Relaxed structures: GaAlP2

In GaAlP2, every P atom was replaced by N, As or Bi. Each began in the structure of GaAlP2, and the atoms and the lattice relaxed within its symmetry.

GaAlBi2 (R3m), relaxed in PBEsol (Quantum ESPRESSO):
{"group": "R3m", "cell": {"a": 4.488, "c": 21.967}, "sites": [["Al", "3a", 0, 0, 0.5002], ["Bi", "3a", 0, 0, 0.3748], ["Bi", "3a", 0, 0, 0.8751], ["Ga", "3a", 0, 0, 0]]}

GaAlAs2 (R3m), held on the lattice of GaAlP2, relaxed in PBEsol (Quantum ESPRESSO):
{"group": "R3m", "cell": {"a": 3.858, "c": 18.899}, "sites": [["Al", "3a", 0, 0, 0.5002], ["As", "3a", 0, 0, 0.375], ["As", "3a", 0, 0, 0.8749], ["Ga", "3a", 0, 0, 0.9999]]}
